NbMnPb (P-62m)

This crystal was built from NbMnGe (P-62m) by replacing Ge by Pb.

Structure relaxed by PBEsol in the program GPAW. Also run on that structure: LAK (VASP).

Computing times, on virtual CPUs of a shared server
Method | k-points | One run
PBEsol (GPAW) | 6×6×9 | 2.4 min on 8 CPUs
LAK (VASP) | 6×6×9 | not given
One run is the wall time to compute the 9-atom cell from scratch, at fixed geometry with those k-points, plus any analysis of its bands, orbitals and charges, which differs between methods.

A machine-learned potential finds that this structure, once disturbed, distorts and gains at least 66 meV per atom. The density of states is a broadened average over interpolated bands, and can be 20% or more from the value at the Fermi level itself. The formation energy's elemental references include antiferromagnetic fcc Mn. The spins were started parallel, and another order may lie lower.

The crystal is hexagonal, P-62m (No. 189), with a = 6.996 Å, c = 3.886 Å. Its sites are Mn 3f (0, 0.7449, 0); Pb 2c (1/3, 2/3, 0), 1b (0, 0, 1/2); Nb 3g (0, 0.4215, 1/2).

Method | Formation energy (eV/atom) | Spin moment per atom (μB) | Volume per atom (Å³) | Density of states at E_F (states/eV per atom)
PBEsol | 0.456 | 0.94 | 18.31 | 0.80
LAK | n/a | 1.07 | n/a | 0.55

It has no band gap in PBEsol, and the states at the Fermi level are mainly Mn d and Nb d. The machine-learned potential MACE-MPA-0 has no result, as it relaxes the crystal to another structure.

In PBEsol it is unstable against its elements.